Relaxed structures: LiF

A uniaxial stress strained LiF along [001]. Positive strain is tensile. The atoms and the rest of the lattice relaxed, so that the only stress is the imposed one.

LiF (Fm-3m), +0.5% uniaxial strain along [001], relaxed in PBEsol (Quantum ESPRESSO):
{"group": "I4/mmm", "cell": {"a": 2.829, "c": 4.026}, "sites": [["F", "2b", 0, 0, 0.5], ["Li", "2a", 0, 0, 0]]}

LiF (Fm-3m), +0.5% uniaxial strain along [001], relaxed in r2SCAN (VASP):
{"group": "I4/mmm", "cell": {"a": 2.817, "c": 4.008}, "sites": [["F", "2b", 0, 0, 0.5], ["Li", "2a", 0, 0, 0]]}

LiF (Fm-3m), +0.5% uniaxial strain along [001], relaxed in PBE (CP2K):
{"group": "I4/mmm", "cell": {"a": 2.885, "c": 4.105}, "sites": [["F", "2b", 0, 0, 0.5], ["Li", "2a", 0, 0, 0]]}

LiF (Fm-3m), +1% uniaxial strain along [001], relaxed in r2SCAN (VASP):
{"group": "I4/mmm", "cell": {"a": 2.814, "c": 4.028}, "sites": [["F", "2b", 0, 0, 0.5], ["Li", "2a", 0, 0, 0]]}

LiF (Fm-3m), +1% uniaxial strain along [001], relaxed in PBE (CP2K):
{"group": "I4/mmm", "cell": {"a": 2.881, "c": 4.125}, "sites": [["F", "2b", 0, 0, 0.5], ["Li", "2a", 0, 0, 0]]}

LiF (Fm-3m), +1.5% uniaxial strain along [001], relaxed in PBEsol (Quantum ESPRESSO):
{"group": "I4/mmm", "cell": {"a": 2.822, "c": 4.066}, "sites": [["F", "2b", 0, 0, 0.5], ["Li", "2a", 0, 0, 0]]}

LiF (Fm-3m), +1.5% uniaxial strain along [001], relaxed in r2SCAN (VASP):
{"group": "I4/mmm", "cell": {"a": 2.811, "c": 4.048}, "sites": [["F", "2b", 0, 0, 0.5], ["Li", "2a", 0, 0, 0]]}

LiF (Fm-3m), +1.5% uniaxial strain along [001], relaxed in PBE (CP2K):
{"group": "I4/mmm", "cell": {"a": 2.878, "c": 4.146}, "sites": [["F", "2b", 0, 0, 0.5], ["Li", "2a", 0, 0, 0]]}

LiF (Fm-3m), +1.5% uniaxial strain along [001], other dimensions held, relaxed in PBEsol (Quantum ESPRESSO):
{"group": "I4/mmm", "cell": {"a": 2.833, "c": 4.066}, "sites": [["F", "2b", 0, 0, 0.5], ["Li", "2a", 0, 0, 0]]}

LiF (Fm-3m), +1.5% uniaxial strain along [001], other dimensions held, relaxed in r2SCAN (VASP):
{"group": "I4/mmm", "cell": {"a": 2.82, "c": 4.048}, "sites": [["F", "2b", 0, 0, 0.5], ["Li", "2a", 0, 0, 0]]}

LiF (Fm-3m), +1.5% uniaxial strain along [001], other dimensions held, relaxed in PBE (CP2K):
{"group": "I4/mmm", "cell": {"a": 2.888, "c": 4.146}, "sites": [["F", "2b", 0, 0, 0.5], ["Li", "2a", 0, 0, 0]]}
